Relaxed structures: MgCu2SiS4

In MgCu2SiS4, one Si atom in 4 was replaced by Ga or Sb. All runs used one cell of 32 atoms, in which the atoms and the lattice relaxed.

Ga substituting for Si in MgCu2SiS4 (I-42m), 1 in 4, relaxed in r2SCAN:
{"group": "I-4m2", "cell": {"a": 7.623, "c": 20.695}, "sites": [["Cu", "16j", 0.2461, 0.2492, 0.1255], ["Ga", "2b", 0, 0, 0.5], ["Mg", "4e", 0, 0, 0.2545], ["Mg", "4f", 0, 0.5, 0.002], ["S", "8i", 0, 0.2251, 0.9372], ["S", "8i", 0, 0.2366, 0.4333], ["S", "8i", 0, 0.2706, 0.1898], ["S", "8i", 0, 0.2784, 0.6859], ["Si", "2a", 0, 0, 0], ["Si", "2c", 0, 0.5, 0.25], ["Si", "2d", 0, 0.5, 0.75]]}

Ga substituting for Si in MgCu2SiS4 (I-42m), 1 in 4, relaxed in PBEsol:
{"group": "I-4m2", "cell": {"a": 7.592, "c": 20.485}, "sites": [["Cu", "16j", 0.2459, 0.2489, 0.1259], ["Ga", "2b", 0, 0, 0.5], ["Mg", "4e", 0, 0, 0.2552], ["Mg", "4f", 0, 0.5, 0.0019], ["S", "8i", 0, 0.2256, 0.9361], ["S", "8i", 0, 0.2365, 0.4322], ["S", "8i", 0, 0.2695, 0.1889], ["S", "8i", 0, 0.2784, 0.6845], ["Si", "2a", 0, 0, 0], ["Si", "2c", 0, 0.5, 0.25], ["Si", "2d", 0, 0.5, 0.75]]}

Sb substituting for Si in MgCu2SiS4 (I-42m), 1 in 4, relaxed in r2SCAN:
{"group": "I-4m2", "cell": {"a": 7.673, "c": 20.909}, "sites": [["Cu", "16j", 0.2425, 0.2434, 0.1283], ["Mg", "4e", 0, 0, 0.2574], ["Mg", "4f", 0, 0.5, 0.0003], ["S", "8i", 0, 0.2241, 0.9376], ["S", "8i", 0, 0.2576, 0.4256], ["S", "8i", 0, 0.2675, 0.1924], ["S", "8i", 0, 0.2808, 0.686], ["Sb", "2b", 0, 0, 0.5], ["Si", "2a", 0, 0, 0], ["Si", "2c", 0, 0.5, 0.25], ["Si", "2d", 0, 0.5, 0.75]]}

Sb substituting for Si in MgCu2SiS4 (I-42m), 1 in 4, relaxed in PBEsol:
{"group": "I-4m2", "cell": {"a": 7.645, "c": 20.652}, "sites": [["Cu", "16j", 0.243, 0.2434, 0.1284], ["Mg", "4e", 0, 0, 0.258], ["Mg", "4f", 0, 0.5, 0.5006], ["S", "8i", 0, 0.224, 0.9361], ["S", "8i", 0, 0.2583, 0.4248], ["S", "8i", 0, 0.2666, 0.1915], ["S", "8i", 0, 0.2807, 0.6846], ["Sb", "2b", 0, 0, 0.5], ["Si", "2a", 0, 0, 0], ["Si", "2c", 0, 0.5, 0.25], ["Si", "2d", 0, 0.5, 0.75]]}
